Relaxed structures: MnFe5Ni4

The amount of Co in MnFe5Ni4 was varied, by putting it in place of one Ni atom (next to 4 Fe, 4 Mn and 4 Ni) in cells of 20 and 10 atoms. In each cell the atoms and the lattice relaxed.

Co substituting for Ni (next to 4 Fe, 4 Mn and 4 Ni) in MnFe5Ni4 (P4/mmm), 12.5% Co, spin-polarized, relaxed in PBEsol (VASP):
20
Lattice="-2.4364 2.4364 0 -2.4364 -2.4364 0 2.4364 0 18.0374" pbc="T T T"
Fe -1.218 -1.218 0.006
Fe -1.218 1.218 0.007
Fe -2.436 0 1.934
Fe 0 0 1.934
Ni -1.218 -1.218 3.717
Ni -1.218 1.218 3.727
Fe -2.436 0 5.503
Fe 0 0 5.503
Co -1.218 -1.218 7.304
Ni -1.218 1.218 7.281
Mn -2.436 0 8.978
Mn 0 0 8.978
Ni -1.218 -1.218 10.747
Ni -1.218 1.218 10.736
Fe -2.436 0 12.548
Fe 0 0 12.548
Ni -1.218 -1.218 14.327
Ni -1.218 1.218 14.326
Fe -2.436 0 16.116
Fe 0 0 16.116
